Computed properties of Zr2TiMoSe8 (P2/m)

The starting structure is that of ZrTiSe4 (P2/m), with 1/2 of the Ti replaced by Mo in one ordered arrangement.

Method
VASP relaxed the cell in PBE+D3(BJ), with PBE PAW potentials (Ti_sv, Se, Zr_sv, Mo_sv), a 450 eV cutoff, Gaussian smearing of 0.1 eV. That geometry also served for SCAN (VASP).

Computing times, on virtual CPUs of a shared server
Method | k-points | One run
PBE+D3(BJ) (VASP) | 6×9×3 | 3.5 min on 4 CPUs
SCAN (VASP) | 6×9×3 | 3.2 min on 8 CPUs
One run is the wall time to compute the 12-atom cell from scratch, at fixed geometry with those k-points, plus any analysis of its bands, orbitals and charges, which differs between methods.

A machine-learned potential finds that this structure, once disturbed, distorts and gains at least 17 meV per atom. The density of states is a broadened average over interpolated bands, and can be 20% or more from the value at the Fermi level itself. The k-mesh alone can make changes of about 3% in the density of states, so its trend here is hardly resolved. A review of the runs doubts the density of states, as the average over energy may be far from the value at the Fermi level itself, and can even change the other way.

Structure
The crystal is monoclinic (P2/m). Its primitive cell in POSCAR format:
Zr2TiMoSe8
1.0
0 6.1524 -0.0001
3.5501 0 0
0 -0.0124 -11.9569
Ti Se Zr Mo
1 8 2 1
Direct
0 0 0
0.3212 0 0.1367
0.1544 0.5 0.3651
0.8453 0.5 0.1319
0.6767 0 0.3611
0.3233 0 0.6389
0.1547 0.5 0.8681
0.8456 0.5 0.6349
0.6788 0 0.8633
0.5 0.5 0
0.5 0.5 0.5
0 0 0.5

Properties
Property | Method and value
Formation energy (eV/atom) | PBE+D3(BJ) gives −1.012
Volume per atom (Å³) | PBE+D3(BJ) gives 21.76
Density of states within 0.4 eV of E_F (states/eV per atom) | PBE+D3(BJ) gives 0.46, SCAN gives 0.42

It has no band gap in PBE+D3(BJ), and the states at the Fermi level are mainly Mo d and Se p. The tight-binding model GFN1-xTB has no result, as it relaxes the parent to another structure.